Trigonal InTiAs2 from first principles

InTiAs2 was derived from InGaAs2 (P3m1; itself made from InAs by substitution) by replacing Ga by Ti.

Method
The geometry is from PBE (Quantum ESPRESSO, 50 Ry cutoff) under symmetry constraints. Single-point runs followed with MS2 (GPAW). Values from the machine-learned potential PET-OMat-S and RPBE (GPAW) follow a separate relaxation.

Computing times, on virtual CPUs of a shared server
Method | k-points | One run
PBE (Quantum ESPRESSO) | 9×9×5 | not given
RPBE (GPAW) | 9×9×5 | 2.5 min on 2 CPUs
MS2 (GPAW) | 9×9×5 | 2.4 min on 6 CPUs
HSE03 (VASP) | 5×5×3 | not given
PET-OMat-S | n/a | under 1 s on 1 CPU
One run is the wall time to compute the 4-atom cell from scratch, at fixed geometry with those k-points, plus any analysis of its bands, orbitals and charges, which differs between methods.

The density of states is a broadened average over interpolated bands, and can be 20% or more from the value at the Fermi level itself. The Fermi velocity is from interpolated bands, which at times puts it 10 to 20% too low. The spins were started parallel, and another order may lie lower.

Structure
The crystal is trigonal (P3m1). Its primitive cell in extended XYZ format, in Å:
4
Lattice="4.2238 0 0 -2.1119 3.658 0 0 0 7.0367" pbc="T T T"
Ti 2.112 1.219 7.031
As 0 0 6.277
As 2.112 1.219 2.485
In 0 0 3.565

Properties
Property | PBE | PET-OMat-S | MS2 | RPBE
Formation energy (eV/atom) | −0.205 | −0.205 | n/a | n/a
Spin moment per atom (μB) | 0.20 | n/a | 0.25 | 0.24
Volume per atom (Å³) | 27.18 | 27.11 | n/a | 27.95
Bulk modulus (GPa) | n/a | 53 | n/a | n/a
Density of states at E_F (states/eV per atom) | 0.70 | n/a | 0.37 | 0.70
Mean Fermi velocity (10⁵ m/s) | 1.8 | n/a | 2.6 | 1.5

It has no band gap in PBE, and the states at the Fermi level are mainly Ti d.

Stability
At 0 K, PET-OMat-S finds no imaginary vibration in a supercell of 32 atoms.